Relaxed structures: ScPd4ZnGa2

In ScPd4ZnGa2, every Zn atom was replaced by Al, Cu or In. Each began in the structure of ScPd4ZnGa2, and the atoms and the lattice relaxed within its symmetry.

ScPd4ZnGa2 (P4/mmm), relaxed in PBEsol (our DFT code) (doubtful: the k-mesh, or the interpolation on it, may be too coarse):
{"group": "P4/mmm", "cell": {"a": 4.358, "c": 6.233}, "sites": [["Ga", "1b", 0, 0, 0.5], ["Ga", "1c", 0.5, 0.5, 0], ["Pd", "4i", 0, 0.5, 0.2616], ["Sc", "1a", 0, 0, 0], ["Zn", "1d", 0.5, 0.5, 0.5]]}

ScPd4ZnGa2 (P4/mmm), relaxed in r2SCAN+D3(BJ)-ATM (our DFT code) (doubtful: the k-mesh, or the interpolation on it, may be too coarse):
{"group": "P4/mmm", "cell": {"a": 4.366, "c": 6.262}, "sites": [["Ga", "1b", 0, 0, 0.5], ["Ga", "1c", 0.5, 0.5, 0], ["Pd", "4i", 0, 0.5, 0.2618], ["Sc", "1a", 0, 0, 0], ["Zn", "1d", 0.5, 0.5, 0.5]]}

ScPd4ZnGa2 (P4/mmm), relaxed in OFR2 (VASP) (doubtful: the k-mesh, or the interpolation on it, may be too coarse):
{"group": "P4/mmm", "cell": {"a": 4.359, "c": 6.247}, "sites": [["Ga", "1b", 0, 0, 0.5], ["Ga", "1c", 0.5, 0.5, 0], ["Pd", "4i", 0, 0.5, 0.2622], ["Sc", "1a", 0, 0, 0], ["Zn", "1d", 0.5, 0.5, 0.5]]}

ScPd4ZnGa2 (P4/mmm), relaxed in HSE06 (our DFT code) (doubtful: the k-mesh, or the interpolation on it, may be too coarse):
{"group": "P4/mmm", "cell": {"a": 4.399, "c": 6.282}, "sites": [["Ga", "1b", 0, 0, 0.5], ["Ga", "1c", 0.5, 0.5, 0], ["Pd", "4i", 0, 0.5, 0.2596], ["Sc", "1a", 0, 0, 0], ["Zn", "1d", 0.5, 0.5, 0.5]]}

ScPd4AlGa2 (P4/mmm), relaxed in PBEsol (our DFT code) (doubtful: the k-mesh, or the interpolation on it, may be too coarse):
{"group": "P4/mmm", "cell": {"a": 4.377, "c": 6.219}, "sites": [["Al", "1d", 0.5, 0.5, 0.5], ["Ga", "1b", 0, 0, 0.5], ["Ga", "1c", 0.5, 0.5, 0], ["Pd", "4i", 0, 0.5, 0.2648], ["Sc", "1a", 0, 0, 0]]}

ScPd4AlGa2 (P4/mmm), relaxed in r2SCAN+D3(BJ)-ATM (our DFT code) (doubtful: the k-mesh, or the interpolation on it, may be too coarse):
{"group": "P4/mmm", "cell": {"a": 4.384, "c": 6.237}, "sites": [["Al", "1d", 0.5, 0.5, 0.5], ["Ga", "1b", 0, 0, 0.5], ["Ga", "1c", 0.5, 0.5, 0], ["Pd", "4i", 0, 0.5, 0.2651], ["Sc", "1a", 0, 0, 0]]}

ScPd4AlGa2 (P4/mmm), relaxed in OFR2 (VASP) (doubtful: the k-mesh, or the interpolation on it, may be too coarse):
{"group": "P4/mmm", "cell": {"a": 4.375, "c": 6.235}, "sites": [["Al", "1d", 0.5, 0.5, 0.5], ["Ga", "1b", 0, 0, 0.5], ["Ga", "1c", 0.5, 0.5, 0], ["Pd", "4i", 0, 0.5, 0.2656], ["Sc", "1a", 0, 0, 0]]}

ScPd4AlGa2 (P4/mmm), relaxed in HSE06 (our DFT code) (doubtful: the k-mesh, or the interpolation on it, may be too coarse):
{"group": "P4/mmm", "cell": {"a": 4.4, "c": 6.284}, "sites": [["Al", "1d", 0.5, 0.5, 0.5], ["Ga", "1b", 0, 0, 0.5], ["Ga", "1c", 0.5, 0.5, 0], ["Pd", "4i", 0, 0.5, 0.266], ["Sc", "1a", 0, 0, 0]]}

ScPd4CuGa2 (P4/mmm), relaxed in r2SCAN+D3(BJ)-ATM (our DFT code) (doubtful: the k-mesh, or the interpolation on it, may be too coarse):
{"group": "P4/mmm", "cell": {"a": 4.364, "c": 6.154}, "sites": [["Cu", "1d", 0.5, 0.5, 0.5], ["Ga", "1b", 0, 0, 0.5], ["Ga", "1c", 0.5, 0.5, 0], ["Pd", "4i", 0, 0.5, 0.2604], ["Sc", "1a", 0, 0, 0]]}

ScPd4CuGa2 (P4/mmm), relaxed in OFR2 (VASP) (doubtful: the k-mesh, or the interpolation on it, may be too coarse):
{"group": "P4/mmm", "cell": {"a": 4.351, "c": 6.153}, "sites": [["Cu", "1d", 0.5, 0.5, 0.5], ["Ga", "1b", 0, 0, 0.5], ["Ga", "1c", 0.5, 0.5, 0], ["Pd", "4i", 0, 0.5, 0.261], ["Sc", "1a", 0, 0, 0]]}

ScPd4CuGa2 (P4/mmm), relaxed in HSE06 (our DFT code) (doubtful: the k-mesh, or the interpolation on it, may be too coarse):
{"group": "P4/mmm", "cell": {"a": 4.447, "c": 6.038}, "sites": [["Cu", "1d", 0.5, 0.5, 0.5], ["Ga", "1b", 0, 0, 0.5], ["Ga", "1c", 0.5, 0.5, 0], ["Pd", "4i", 0, 0.5, 0.2581], ["Sc", "1a", 0, 0, 0]]}

ScPd4InGa2 (P4/mmm), relaxed in PBEsol (our DFT code):
{"group": "P4/mmm", "cell": {"a": 4.471, "c": 6.284}, "sites": [["Ga", "1b", 0, 0, 0.5], ["Ga", "1c", 0.5, 0.5, 0], ["In", "1d", 0.5, 0.5, 0.5], ["Pd", "4i", 0, 0.5, 0.2492], ["Sc", "1a", 0, 0, 0]]}

ScPd4InGa2 (P4/mmm), relaxed in r2SCAN+D3(BJ)-ATM (our DFT code):
{"group": "P4/mmm", "cell": {"a": 4.481, "c": 6.308}, "sites": [["Ga", "1b", 0, 0, 0.5], ["Ga", "1c", 0.5, 0.5, 0], ["In", "1d", 0.5, 0.5, 0.5], ["Pd", "4i", 0, 0.5, 0.2495], ["Sc", "1a", 0, 0, 0]]}

ScPd4InGa2 (P4/mmm), relaxed in OFR2 (VASP):
{"group": "P4/mmm", "cell": {"a": 4.479, "c": 6.281}, "sites": [["Ga", "1b", 0, 0, 0.5], ["Ga", "1c", 0.5, 0.5, 0], ["In", "1d", 0.5, 0.5, 0.5], ["Pd", "4i", 0, 0.5, 0.2499], ["Sc", "1a", 0, 0, 0]]}

ScPd4InGa2 (P4/mmm), relaxed in HSE06 (our DFT code):
{"group": "P4/mmm", "cell": {"a": 4.503, "c": 6.343}, "sites": [["Ga", "1b", 0, 0, 0.5], ["Ga", "1c", 0.5, 0.5, 0], ["In", "1d", 0.5, 0.5, 0.5], ["Pd", "4i", 0, 0.5, 0.2501], ["Sc", "1a", 0, 0, 0]]}
